Relaxed structures: ZnTeO4

Films of ZnTeO4 with (100) faces were cut to different thicknesses. Each has the bulk's composition, and bare surfaces. The in-plane lattice was held at the bulk's, and all atoms relaxed.

The (100) surface of ZnTeO4 (Pnma), 4.9 Å film, relaxed in PBE (VASP):
12
Lattice="6.7966 0 0 0 5.1028 0 0 0 16.7344" pbc="T T F"
Te 5.097 4.674 6.355
O 3.588 3.615 6.699
O 6.606 3.615 6.699
O 5.097 1.048 7.486
O 1.699 1.852 7.743
Zn 0 2.551 8.367
Zn 3.398 2.551 8.367
O 5.097 3.25 8.991
O 1.699 4.055 9.248
O 0.19 1.488 10.035
O 3.208 1.488 10.035
Te 1.699 0.428 10.379

The (100) surface of ZnTeO4 (Pnma), 9.7 Å film, relaxed in PBE (VASP):
24
Lattice="6.7966 0 0 0 5.1028 0 0 0 21.6087" pbc="T T F"
Te 5.097 4.866 6.615
O 3.581 3.933 7.212
O 6.614 3.933 7.212
O 5.097 1.416 7.524
O 1.699 1.523 8.275
Zn 3.486 2.564 8.604
Zn 6.709 2.564 8.604
O 1.699 3.815 9.419
O 5.097 3.292 9.706
Te 1.699 0.487 9.969
O 3.495 1.111 9.962
O 6.7 1.111 9.962
Te 5.097 3.038 11.639
O 0.097 3.662 11.647
O 3.301 3.662 11.647
O 1.699 0.74 11.902
O 5.097 1.264 12.19
Zn 0.087 0.013 13.004
Zn 3.311 0.013 13.004
O 5.097 4.075 13.333
O 1.699 3.967 14.084
O 0.183 1.382 14.397
O 3.216 1.382 14.397
Te 1.699 2.315 14.993

The (100) surface of ZnTeO4 (Pnma), 14.6 Å film, relaxed in PBE (VASP):
36
Lattice="6.7966 0 0 0 5.1028 0 0 0 26.483" pbc="T T F"
Te 5.097 0.1 6.539
O 3.592 4.224 7.082
O 6.603 4.224 7.082
O 5.097 1.666 7.592
O 1.699 1.923 8.467
Zn 3.484 2.923 8.537
Zn 6.711 2.923 8.537
O 1.699 4.299 9.489
O 5.097 3.609 9.64
O 3.568 1.569 10.14
O 6.627 1.569 10.14
Te 1.699 0.908 10.164
Te 5.097 2.617 11.323
O 1.699 0.754 12.045
O 3.627 3.552 12.039
O 6.568 3.552 12.039
O 5.097 1.026 12.357
Zn 0 0 13.242
Zn 3.398 0 13.242
O 1.699 4.077 14.126
O 0.229 1.551 14.444
O 3.169 1.551 14.444
O 5.097 4.348 14.438
Te 1.699 2.486 15.16
O 0.17 3.534 16.343
O 3.229 3.534 16.343
Te 5.097 4.195 16.319
O 1.699 1.494 16.843
O 5.097 0.804 16.994
Zn 0.085 2.179 17.946
Zn 3.313 2.179 17.946
O 5.097 3.18 18.016
O 1.699 3.437 18.891
O 0.193 0.879 19.401
O 3.205 0.879 19.401
Te 1.699 5.003 19.944
